Relaxed structures: Sn2F3I

A uniaxial stress strained Sn2F3I along [100]. Positive strain is tensile. The atoms and the rest of the lattice relaxed, so that the only stress is the imposed one.

Sn2F3I (Cmcm), relaxed in LDA (SIESTA):
{"group": "Cmcm", "cell": {"a": 4.235, "b": 13.408, "c": 8.789}, "sites": [["F", "4c", 0, 0.2879, 0.25], ["F", "8f", 0, 0.2073, 0.5479], ["I", "4c", 0, 0.0157, 0.25], ["Sn", "8f", 0, 0.3649, 0.0349]]}

Sn2F3I (Cmcm), -0.5% uniaxial strain along [100], relaxed in PBEsol (GPAW):
{"group": "Cmcm", "cell": {"a": 4.246, "b": 13.542, "c": 9.054}, "sites": [["F", "4c", 0, 0.293, 0.25], ["F", "8f", 0, 0.2084, 0.5432], ["I", "4c", 0, 0.0118, 0.25], ["Sn", "8f", 0, 0.3642, 0.0394]]}

Sn2F3I (Cmcm), -0.5% uniaxial strain along [100], relaxed in LDA (SIESTA):
{"group": "Cmcm", "cell": {"a": 4.214, "b": 13.428, "c": 8.807}, "sites": [["F", "4c", 0, 0.2883, 0.25], ["F", "8f", 0, 0.2076, 0.5482], ["I", "4c", 0, 0.0159, 0.25], ["Sn", "8f", 0, 0.365, 0.0353]]}

Sn2F3I (Cmcm), +0.5% uniaxial strain along [100], relaxed in PBEsol (GPAW):
{"group": "Cmcm", "cell": {"a": 4.289, "b": 13.506, "c": 9.027}, "sites": [["F", "4c", 0, 0.2925, 0.25], ["F", "8f", 0, 0.2081, 0.5423], ["I", "4c", 0, 0.0112, 0.25], ["Sn", "8f", 0, 0.3638, 0.0388]]}

Sn2F3I (Cmcm), +0.5% uniaxial strain along [100], relaxed in LDA (SIESTA):
{"group": "Cmcm", "cell": {"a": 4.257, "b": 13.386, "c": 8.775}, "sites": [["F", "4c", 0, 0.2876, 0.25], ["F", "8f", 0, 0.2071, 0.5475], ["I", "4c", 0, 0.0155, 0.25], ["Sn", "8f", 0, 0.3647, 0.0346]]}

Sn2F3I (Cmcm), +1% uniaxial strain along [100], relaxed in PBEsol (GPAW):
{"group": "Cmcm", "cell": {"a": 4.31, "b": 13.486, "c": 9.015}, "sites": [["F", "4c", 0, 0.2923, 0.25], ["F", "8f", 0, 0.208, 0.5419], ["I", "4c", 0, 0.011, 0.25], ["Sn", "8f", 0, 0.3637, 0.0385]]}

Sn2F3I (Cmcm), +1% uniaxial strain along [100], relaxed in LDA (SIESTA):
{"group": "Cmcm", "cell": {"a": 4.278, "b": 13.372, "c": 8.757}, "sites": [["F", "4c", 0, 0.2874, 0.25], ["F", "8f", 0, 0.2068, 0.5472], ["I", "4c", 0, 0.0151, 0.25], ["Sn", "8f", 0, 0.3645, 0.0342]]}

Sn2F3I (Cmcm), +1% uniaxial strain along [100], other dimensions held, relaxed in PBEsol (GPAW):
{"group": "Cmcm", "cell": {"a": 4.31, "b": 13.524, "c": 9.041}, "sites": [["F", "4c", 0, 0.2924, 0.25], ["F", "8f", 0, 0.2081, 0.5415], ["I", "4c", 0, 0.0104, 0.25], ["Sn", "8f", 0, 0.3634, 0.039]]}

Sn2F3I (Cmcm), +1% uniaxial strain along [100], other dimensions held, relaxed in LDA (SIESTA):
{"group": "Cmcm", "cell": {"a": 4.278, "b": 13.409, "c": 8.789}, "sites": [["F", "4c", 0, 0.2877, 0.25], ["F", "8f", 0, 0.2069, 0.5467], ["I", "4c", 0, 0.0147, 0.25], ["Sn", "8f", 0, 0.3643, 0.0347]]}
